Relaxed structures: Pt3Cu

The outermost plane of Pt on both faces of a (110) film of Pt3Cu was replaced by Ti, Ni or Pd. The film has 20 atoms in its cell. They relaxed, at the in-plane lattice that an earlier step gave it.

A (110) film of Pt3Cu, about 10 Å thick ({100} on the underlying cubic axes), relaxed in PBEsol:
20
Lattice="7.5979 0 0 0 3.8606 0 0 0 20.7327" pbc="T T F"
Pt 0 1.93 6.542
Cu 3.799 1.93 6.548
Pt 1.966 0 6.571
Pt 5.632 0 6.571
Pt 0 0 8.45
Cu 3.799 0 8.438
Pt 2.024 1.93 8.448
Pt 5.574 1.93 8.448
Pt 1.999 0 10.366
Pt 5.599 0 10.366
Pt 0 1.93 10.366
Cu 3.799 1.93 10.366
Pt 0 0 12.283
Cu 3.799 0 12.295
Pt 2.024 1.93 12.285
Pt 5.574 1.93 12.285
Pt 1.966 0 14.161
Pt 5.632 0 14.161
Pt 0 1.93 14.191
Cu 3.799 1.93 14.185

A (110) film of Pt3Cu, about 10 Å thick ({100} on the underlying cubic axes), relaxed in r2SCAN:
20
Lattice="7.5979 0 0 0 3.8606 0 0 0 20.7327" pbc="T T F"
Pt 1.974 0 6.523
Pt 5.624 0 6.523
Pt 0 1.93 6.49
Cu 3.799 1.93 6.488
Pt 0 0 8.425
Cu 3.799 0 8.416
Pt 2.038 1.93 8.425
Pt 5.56 1.93 8.425
Pt 2.001 0 10.366
Pt 5.597 0 10.366
Pt 0 1.93 10.366
Cu 3.799 1.93 10.366
Pt 0 0 12.308
Cu 3.799 0 12.317
Pt 2.038 1.93 12.308
Pt 5.56 1.93 12.308
Pt 1.974 0 14.209
Pt 5.624 0 14.209
Pt 0 1.93 14.242
Cu 3.799 1.93 14.245

A (110) film of Pt3Cu, about 10 Å thick ({100} on the underlying cubic axes), with Ti for the outermost Pt, spin-polarized, relaxed in PBEsol:
20
Lattice="7.5979 0 0 0 3.8606 0 0 0 20.6483" pbc="T T F"
Ti 0 1.93 6.423
Ti 2.138 0 6.521
Ti 5.46 0 6.521
Cu 3.799 1.93 6.677
Pt 0 0 8.141
Pt 1.909 1.93 8.306
Pt 5.689 1.93 8.306
Cu 3.799 0 8.515
Pt 1.939 0 10.324
Pt 5.659 0 10.324
Pt 0 1.93 10.324
Cu 3.799 1.93 10.324
Cu 3.799 0 12.133
Pt 1.909 1.93 12.342
Pt 5.689 1.93 12.342
Pt 0 0 12.507
Cu 3.799 1.93 13.972
Ti 2.138 0 14.127
Ti 5.46 0 14.127
Ti 0 1.93 14.225

A (110) film of Pt3Cu, about 10 Å thick ({100} on the underlying cubic axes), with Ti for the outermost Pt, spin-polarized, relaxed in r2SCAN:
20
Lattice="7.5979 0 0 0 3.8606 0 0 0 20.6483" pbc="T T F"
Ti 0 1.93 6.386
Ti 2.138 0 6.452
Ti 5.46 0 6.452
Cu 3.799 1.93 6.617
Pt 0 0 8.092
Pt 1.926 1.93 8.278
Pt 5.671 1.93 8.278
Cu 3.799 0 8.49
Pt 1.947 0 10.324
Pt 5.651 0 10.324
Pt 0 1.93 10.324
Cu 3.799 1.93 10.324
Cu 3.799 0 12.159
Pt 1.926 1.93 12.371
Pt 5.671 1.93 12.371
Pt 0 0 12.556
Cu 3.799 1.93 14.031
Ti 2.138 0 14.196
Ti 5.46 0 14.196
Ti 0 1.93 14.263

A (110) film of Pt3Cu, about 10 Å thick ({100} on the underlying cubic axes), with Ni for the outermost Pt, spin-polarized, relaxed in PBEsol:
20
Lattice="7.5979 0 0 0 3.8606 0 0 0 20.6483" pbc="T T F"
Cu 3.799 1.93 6.675
Ni 1.948 0 6.761
Ni 5.65 0 6.761
Ni 0 1.93 6.75
Pt 0 0 8.323
Cu 3.799 0 8.405
Pt 1.969 1.93 8.379
Pt 5.629 1.93 8.379
Pt 1.991 0 10.324
Pt 5.607 0 10.324
Pt 0 1.93 10.324
Cu 3.799 1.93 10.324
Cu 3.799 0 12.243
Pt 0 0 12.325
Pt 1.969 1.93 12.269
Pt 5.629 1.93 12.269
Ni 1.948 0 13.887
Ni 5.65 0 13.887
Ni 0 1.93 13.898
Cu 3.799 1.93 13.973

A (110) film of Pt3Cu, about 10 Å thick ({100} on the underlying cubic axes), with Ni for the outermost Pt, spin-polarized, relaxed in r2SCAN (doubtful):
20
Lattice="7.5979 0 0 0 3.8606 0 0 0 20.6483" pbc="T T F"
Cu 3.799 1.93 6.611
Ni 2.035 0 6.713
Ni 5.563 0 6.713
Ni 0 1.93 6.672
Pt 0 0 8.219
Pt 1.982 1.93 8.324
Pt 5.616 1.93 8.324
Cu 3.799 0 8.449
Pt 1.963 0 10.324
Pt 5.635 0 10.324
Pt 0 1.93 10.324
Cu 3.799 1.93 10.324
Cu 3.799 0 12.2
Pt 1.982 1.93 12.324
Pt 5.616 1.93 12.324
Pt 0 0 12.429
Ni 2.035 0 13.936
Ni 5.563 0 13.936
Ni 0 1.93 13.977
Cu 3.799 1.93 14.037

A (110) film of Pt3Cu, about 10 Å thick ({100} on the underlying cubic axes), with Pd for the outermost Pt, relaxed in PBEsol:
20
Lattice="7.5979 0 0 0 3.8606 0 0 0 20.6483" pbc="T T F"
Pd 2.037 0 6.515
Pd 5.561 0 6.515
Pd 0 1.93 6.473
Cu 3.799 1.93 6.665
Pt 0 0 8.365
Cu 3.799 0 8.435
Pt 1.967 1.93 8.42
Pt 5.63 1.93 8.42
Pt 2.003 0 10.324
Pt 5.595 0 10.324
Pt 0 1.93 10.324
Cu 3.799 1.93 10.324
Cu 3.799 0 12.213
Pt 1.967 1.93 12.228
Pt 5.63 1.93 12.228
Pt 0 0 12.283
Cu 3.799 1.93 13.984
Pd 2.037 0 14.133
Pd 5.561 0 14.133
Pd 0 1.93 14.175

A (110) film of Pt3Cu, about 10 Å thick ({100} on the underlying cubic axes), with Pd for the outermost Pt, relaxed in r2SCAN:
20
Lattice="7.5979 0 0 0 3.8606 0 0 0 20.6483" pbc="T T F"
Pd 0 1.93 6.41
Pd 2.054 0 6.454
Pd 5.544 0 6.454
Cu 3.799 1.93 6.63
Pt 0 0 8.335
Cu 3.799 0 8.408
Pt 1.969 1.93 8.4
Pt 5.629 1.93 8.4
Pt 2.016 0 10.324
Pt 5.582 0 10.324
Pt 0 1.93 10.324
Cu 3.799 1.93 10.324
Cu 3.799 0 12.24
Pt 1.969 1.93 12.248
Pt 5.629 1.93 12.248
Pt 0 0 12.313
Cu 3.799 1.93 14.019
Pd 2.054 0 14.195
Pd 5.544 0 14.195
Pd 0 1.93 14.239
